Relaxed structures: BaSr4Zn

In BaSr4Zn, one Zn atom in 4 was replaced by Al, Ga or In. All runs used one cell of 24 atoms, in which the atoms and the lattice relaxed.

BaSr4Zn (P4/mmm), relaxed in r2SCAN:
{"group": "P4/mmm", "cell": {"a": 4.052, "c": 17.577}, "sites": [["Ba", "1a", 0, 0, 0], ["Sr", "2g", 0, 0, 0.3932], ["Sr", "2h", 0.5, 0.5, 0.2012], ["Zn", "1d", 0.5, 0.5, 0.5]]}

BaSr4Zn (P4/mmm), relaxed in PBEsol:
{"group": "P4/mmm", "cell": {"a": 3.99, "c": 16.777}, "sites": [["Ba", "1a", 0, 0, 0], ["Sr", "2g", 0, 0, 0.3903], ["Sr", "2h", 0.5, 0.5, 0.1978], ["Zn", "1d", 0.5, 0.5, 0.5]]}

BaSr4Zn (P4/mmm), relaxed in HSE06:
{"group": "P4/mmm", "cell": {"a": 4.106, "c": 17.531}, "sites": [["Ba", "1a", 0, 0, 0], ["Sr", "2g", 0, 0, 0.3908], ["Sr", "2h", 0.5, 0.5, 0.2], ["Zn", "1d", 0.5, 0.5, 0.5]]}

BaSr4Zn (P4/mmm), relaxed in HISS:
{"group": "P4/mmm", "cell": {"a": 4.121, "c": 17.608}, "sites": [["Ba", "1a", 0, 0, 0], ["Sr", "2g", 0, 0, 0.3913], ["Sr", "2h", 0.5, 0.5, 0.2002], ["Zn", "1d", 0.5, 0.5, 0.5]]}

Al substituting for Zn in BaSr4Zn (P4/mmm), 1 in 4, relaxed in r2SCAN:
{"group": "I4/mmm", "cell": {"a": 8.147, "c": 35.027}, "sites": [["Al", "2b", 0, 0, 0.5], ["Ba", "8f", 0.25, 0.25, 0.25], ["Sr", "4e", 0, 0, 0.1492], ["Sr", "4e", 0, 0, 0.3507], ["Sr", "8g", 0, 0.5, 0.1497], ["Sr", "16m", 0.2499, 0.2499, 0.4467], ["Zn", "2a", 0, 0, 0], ["Zn", "4c", 0, 0.5, 0]]}

Al substituting for Zn in BaSr4Zn (P4/mmm), 1 in 4, relaxed in PBEsol:
{"group": "I4/mmm", "cell": {"a": 8.023, "c": 33.367}, "sites": [["Al", "2b", 0, 0, 0.5], ["Ba", "8f", 0.25, 0.25, 0.25], ["Sr", "4e", 0, 0, 0.1509], ["Sr", "4e", 0, 0, 0.3494], ["Sr", "8g", 0, 0.5, 0.1514], ["Sr", "16m", 0.25, 0.25, 0.4452], ["Zn", "2a", 0, 0, 0], ["Zn", "4c", 0, 0.5, 0]]}

Al substituting for Zn in BaSr4Zn (P4/mmm), 1 in 4, relaxed in HSE06:
{"group": "I4/mmm", "cell": {"a": 8.244, "c": 34.911}, "sites": [["Al", "2b", 0, 0, 0.5], ["Ba", "8f", 0.25, 0.25, 0.25], ["Sr", "4e", 0, 0, 0.1495], ["Sr", "4e", 0, 0, 0.3499], ["Sr", "8g", 0, 0.5, 0.1501], ["Sr", "16m", 0.2482, 0.2482, 0.4457], ["Zn", "2a", 0, 0, 0], ["Zn", "4c", 0, 0.5, 0]]}

Ga substituting for Zn in BaSr4Zn (P4/mmm), 1 in 4, relaxed in r2SCAN:
{"group": "I4/mmm", "cell": {"a": 8.117, "c": 35.043}, "sites": [["Ba", "8f", 0.25, 0.25, 0.25], ["Ga", "2b", 0, 0, 0.5], ["Sr", "4e", 0, 0, 0.1487], ["Sr", "4e", 0, 0, 0.3502], ["Sr", "8g", 0, 0.5, 0.1494], ["Sr", "16m", 0.2474, 0.2474, 0.4471], ["Zn", "2a", 0, 0, 0], ["Zn", "4c", 0, 0.5, 0]]}

Ga substituting for Zn in BaSr4Zn (P4/mmm), 1 in 4, relaxed in PBEsol:
{"group": "I4/mmm", "cell": {"a": 7.989, "c": 33.501}, "sites": [["Ba", "8f", 0.25, 0.25, 0.25], ["Ga", "2b", 0, 0, 0.5], ["Sr", "4e", 0, 0, 0.1504], ["Sr", "4e", 0, 0, 0.3487], ["Sr", "8g", 0, 0.5, 0.1512], ["Sr", "16m", 0.2478, 0.2478, 0.4456], ["Zn", "2a", 0, 0, 0], ["Zn", "4c", 0, 0.5, 0]]}

Ga substituting for Zn in BaSr4Zn (P4/mmm), 1 in 4, relaxed in HSE06:
{"group": "I4/mmm", "cell": {"a": 8.222, "c": 34.926}, "sites": [["Ba", "8f", 0.25, 0.25, 0.25], ["Ga", "2b", 0, 0, 0.5], ["Sr", "4e", 0, 0, 0.1491], ["Sr", "4e", 0, 0, 0.3495], ["Sr", "8g", 0, 0.5, 0.1499], ["Sr", "16m", 0.2464, 0.2464, 0.4461], ["Zn", "2a", 0, 0, 0], ["Zn", "4c", 0, 0.5, 0]]}

In substituting for Zn in BaSr4Zn (P4/mmm), 1 in 4, relaxed in r2SCAN:
{"group": "I4/mmm", "cell": {"a": 8.174, "c": 35.046}, "sites": [["Ba", "8f", 0.25, 0.25, 0.25], ["In", "2b", 0, 0, 0.5], ["Sr", "4e", 0, 0, 0.1497], ["Sr", "4e", 0, 0, 0.3508], ["Sr", "8g", 0, 0.5, 0.1499], ["Sr", "16m", 0.2482, 0.2482, 0.0537], ["Zn", "2a", 0, 0, 0], ["Zn", "4c", 0, 0.5, 0]]}

In substituting for Zn in BaSr4Zn (P4/mmm), 1 in 4, relaxed in PBEsol:
{"group": "I4/mmm", "cell": {"a": 8.053, "c": 33.384}, "sites": [["Ba", "8f", 0.25, 0.25, 0.25], ["In", "2b", 0, 0, 0.5], ["Sr", "4e", 0, 0, 0.1516], ["Sr", "4e", 0, 0, 0.3494], ["Sr", "8g", 0, 0.5, 0.1516], ["Sr", "16m", 0.2477, 0.2477, 0.0553], ["Zn", "2a", 0, 0, 0], ["Zn", "4c", 0, 0.5, 0]]}

In substituting for Zn in BaSr4Zn (P4/mmm), 1 in 4, relaxed in HSE06:
{"group": "I4/mmm", "cell": {"a": 8.277, "c": 34.904}, "sites": [["Ba", "8f", 0.25, 0.25, 0.25], ["In", "2b", 0, 0, 0.5], ["Sr", "4e", 0, 0, 0.15], ["Sr", "4e", 0, 0, 0.35], ["Sr", "8g", 0, 0.5, 0.1504], ["Sr", "16m", 0.2495, 0.2495, 0.0547], ["Zn", "2a", 0, 0, 0], ["Zn", "4c", 0, 0.5, 0]]}

In substituting for Zn in BaSr4Zn (P4/mmm), 1 in 4, relaxed in HISS:
{"group": "I4/mmm", "cell": {"a": 8.305, "c": 35.05}, "sites": [["Ba", "8f", 0.25, 0.25, 0.25], ["In", "2b", 0, 0, 0.5], ["Sr", "4e", 0, 0, 0.1499], ["Sr", "4e", 0, 0, 0.3501], ["Sr", "8g", 0, 0.5, 0.1503], ["Sr", "16m", 0.2496, 0.2496, 0.0545], ["Zn", "2a", 0, 0, 0], ["Zn", "4c", 0, 0.5, 0]]}
